Relaxed structures: MgInBr3

In MgInBr3, every Mg atom was replaced by Ca or Cd. Each began in the structure of MgInBr3, and the atoms and the lattice relaxed within its symmetry.

MgInBr3 (Pnma), relaxed in LDA (CP2K):
{"group": "Pnma", "cell": {"a": 9.094, "b": 3.932, "c": 14.891}, "sites": [["Br", "4c", 0.0254, 0.25, 0.6045], ["Br", "4c", 0.1642, 0.25, 0.0032], ["Br", "4c", 0.2146, 0.75, 0.7842], ["In", "4c", 0.0529, 0.75, 0.1769], ["Mg", "4c", 0.1665, 0.25, 0.4425]]}

CaInBr3 (Pnma), relaxed in PBEsol (VASP):
{"group": "Pnma", "cell": {"a": 9.713, "b": 4.238, "c": 15.335}, "sites": [["Br", "4c", 0.0135, 0.25, 0.6071], ["Br", "4c", 0.1572, 0.25, 0.0086], ["Br", "4c", 0.2024, 0.75, 0.7822], ["Ca", "4c", 0.1723, 0.25, 0.4469], ["In", "4c", 0.0238, 0.75, 0.176]]}

CaInBr3 (Pnma), relaxed in LDA (CP2K):
{"group": "Pnma", "cell": {"a": 9.216, "b": 4.209, "c": 15.158}, "sites": [["Br", "4c", 0.0192, 0.25, 0.6085], ["Br", "4c", 0.1546, 0.25, 0.0113], ["Br", "4c", 0.1997, 0.75, 0.7775], ["Ca", "4c", 0.1751, 0.25, 0.4439], ["In", "4c", 0.0543, 0.75, 0.1804]]}

CdInBr3 (Pnma), relaxed in r2SCAN (VASP):
{"group": "Pnma", "cell": {"a": 9.681, "b": 4.122, "c": 15.503}, "sites": [["Br", "4c", 0.0208, 0.25, 0.6042], ["Br", "4c", 0.1666, 0.25, 0.006], ["Br", "4c", 0.2157, 0.75, 0.7877], ["Cd", "4c", 0.1658, 0.25, 0.4463], ["In", "4c", 0.0241, 0.75, 0.1752]]}

CdInBr3 (Pnma), relaxed in LDA (CP2K):
{"group": "Pnma", "cell": {"a": 9.14, "b": 4.051, "c": 14.979}, "sites": [["Br", "4c", 0.0249, 0.25, 0.6078], ["Br", "4c", 0.1592, 0.25, 0.0074], ["Br", "4c", 0.2058, 0.75, 0.7813], ["Cd", "4c", 0.1691, 0.25, 0.4423], ["In", "4c", 0.0577, 0.75, 0.1773]]}

CdInBr3 (Pnma), held on the lattice of MgInBr3, relaxed in r2SCAN (VASP):
{"group": "Pnma", "cell": {"a": 9.605, "b": 3.949, "c": 15.475}, "sites": [["Br", "4c", 0.0252, 0.25, 0.606], ["Br", "4c", 0.1638, 0.25, 0.0056], ["Br", "4c", 0.2159, 0.75, 0.7835], ["Cd", "4c", 0.1657, 0.25, 0.4427], ["In", "4c", 0.0368, 0.75, 0.1777]]}

CdInBr3 (Pnma), held on the lattice of MgInBr3, relaxed in PBEsol (VASP):
{"group": "Pnma", "cell": {"a": 9.38, "b": 3.909, "c": 15.114}, "sites": [["Br", "4c", 0.0261, 0.25, 0.6076], ["Br", "4c", 0.1606, 0.25, 0.0076], ["Br", "4c", 0.2127, 0.75, 0.7804], ["Cd", "4c", 0.1673, 0.25, 0.4416], ["In", "4c", 0.0507, 0.75, 0.1783]]}

CdInBr3 (Pnma), held on the lattice of MgInBr3, relaxed in LDA (CP2K):
{"group": "Pnma", "cell": {"a": 9.095, "b": 3.932, "c": 14.892}, "sites": [["Br", "4c", 0.0289, 0.25, 0.6093], ["Br", "4c", 0.158, 0.25, 0.0072], ["Br", "4c", 0.2057, 0.75, 0.7793], ["Cd", "4c", 0.1676, 0.25, 0.4403], ["In", "4c", 0.0619, 0.75, 0.1771]]}
